Monoclinic SrRuO4F from first principles

SrRuO4F was derived from CaRuO4F (C2/m) by replacing Ca by Sr.

How was it computed?
PBEsol: plane-wave DFT, gave the structure
SevenNet-l3i5: machine-learned potential, relaxed for itself
r2SCAN: meta-GGA DFT, relaxed for itself

Computing times, on virtual CPUs of a shared AMD EPYC server
Method | k-points | One run
PBEsol | 5×5×4 | 1.8 min on 1 CPU
r2SCAN | 5×5×4 | 96 s on 1 CPU
HSE06 | 5×5×4 | 2.4 min on 8 CPUs
HISS | 5×5×4 | 4 min on 8 CPUs
SevenNet-l3i5 | n/a | 1.1 s on 1 CPU
PBEsol+DMFT (w2dynamics) | 6×6×6 | not given
One run is the wall time to compute the 14-atom cell from scratch, at fixed geometry with those k-points, plus any analysis of its bands, orbitals and charges, which differs between methods. DMFT's k-points and times are for primitive cells, which can have fewer atoms, and one run covers its bands and all the iterations of its loop.

PBEsol often misses the gap of magnetic compounds like this one. Bulk SrRuO4F was computed with parallel spins. At its relaxed geometry under PBEsol, the lower of two antiparallel starts ends within 15 meV per magnetic atom, so the true order is left open.

What does the calculation predict?
Property | Method and value
Formation energy (eV/atom) | PBEsol gives −1.730, SevenNet-l3i5 gives −1.714, r2SCAN gives −1.834
Spin moment per atom (μB) | PBEsol gives 0.14, r2SCAN gives 0.14
Volume per atom (Å³) | PBEsol gives 19.18, SevenNet-l3i5 gives 20.68, r2SCAN gives 18.95
Bulk modulus (GPa) | PBEsol gives 29

It has no band gap in PBEsol, and the states at the Fermi level are mainly O p and Ru d. Dynamical mean-field theory (PBEsol+DMFT in w2dynamics; U = 4.8 eV and J = 0.62 eV on Ru d; a static U of 12 eV on F p and 8 eV on O p) describes the paramagnet at 600 K. Such results depend on U and J, and some true Mott insulators stay metals. The paramagnet is a metal whose quasiparticles are damped, so its mass enhancement is rough. It has a mass enhancement of 1.3 and no large unscreened d moment.

What is known of its stability?
At 0 K, PBEsol finds no imaginary vibration at the zone centre, though r2SCAN finds almost no stiffness against one strain.

Where are the atoms?
The crystal is monoclinic (C2/m). Its primitive cell in POSCAR format:
SrRuO4F
1.0
4.9603 -3.9334 0.1102
4.9603 3.9334 0.1102
-2.1063 0 6.8329
O F Sr Ru
8 2 2 2
Direct
0.2858 0.2858 0.4893
0.7142 0.7142 0.5107
0.463 0.463 0.2124
0.537 0.537 0.7876
0.871 0.5199 0.1557
0.129 0.4801 0.8443
0.4801 0.129 0.8443
0.5199 0.871 0.1557
0.0217 0.0217 0.8169
0.9783 0.9783 0.1831
0.1888 0.1888 0.1105
0.8112 0.8112 0.8895
0.3574 0.3574 0.7358
0.6426 0.6426 0.2642